Relaxed structures: AuGaGeTe4

One point defect at a time was put into AuGaGeTe4: Ge vacancy; Te-on-Au antisite. The perfect cell has 35 atoms. Its lattice was held, and the atoms relaxed.

A neutral Ge vacancy in AuGaGeTe4 (I-4), 35-atom cell, relaxed in PBE:
{"group": "I-4", "cell": {"a": 13.689, "c": 11.896}, "sites": [["Au", "2a", 0, 0, 0], ["Au", "8g", 0.0987, 0.707, 0.5092], ["Ga", "2d", 0, 0.5, 0.75], ["Ga", "8g", 0.1017, 0.1938, 0.2553], ["Ge", "8g", 0.0988, 0.7013, 0.9996], ["Te", "8g", 0.0349, 0.8616, 0.6278], ["Te", "8g", 0.0502, 0.3597, 0.3672], ["Te", "8g", 0.0532, 0.3359, 0.8617], ["Te", "8g", 0.0624, 0.8499, 0.1377], ["Te", "8g", 0.2405, 0.2502, 0.6343]]}

A neutral Te-on-Au antisite in AuGaGeTe4 (I-4), 35-atom cell, relaxed in PBE:
35
Lattice="5.9478 9.1825 -3.0608 5.9478 -9.1825 3.0608 5.9478 -3.0608 -9.1825" pbc="T T T"
Te 10.233 1.443 -10.526
Ge 11.863 -3.102 -9.164
Ga 14.779 -0.035 -9.138
Ge 11.843 2.98 -9.059
Te 6.554 -2.263 -8.915
Te 10.231 -1.524 -7.782
Te 7.581 1.309 -7.77
Te 10.211 4.624 -7.765
Te 7.503 -4.805 -7.574
Te 13.492 -4.506 -7.605
Te 13.494 1.61 -7.472
Au 11.895 -6.184 -6.128
Au 11.806 -0.071 -6.088
Ge 5.981 -0.017 -6.093
Ga 8.821 3.02 -6.118
Ga 8.93 -3.114 -6.036
Te 13.503 -1.758 -4.722
Te 4.409 1.626 -4.733
Te 7.611 -1.369 -4.456
Te 7.543 4.729 -4.498
Te 10.285 -4.766 -4.423
Te 10.172 1.397 -4.442
Te 10.031 -10.712 -4.161
Ga 3.044 -0.078 -3.214
Ge 11.861 -3.117 -3.064
Au 5.841 -2.97 -3.108
Au 5.969 3.067 -2.977
Te 7.486 -4.681 -1.711
Te 10.226 -1.563 -1.735
Te 7.553 1.326 -1.571
Te 4.242 -1.597 -1.364
Ge 5.802 -6.033 -0.178
Ga 8.901 -3.111 -0.052
Te 7.845 -7.132 1.144
Te 4.25 -4.556 1.425
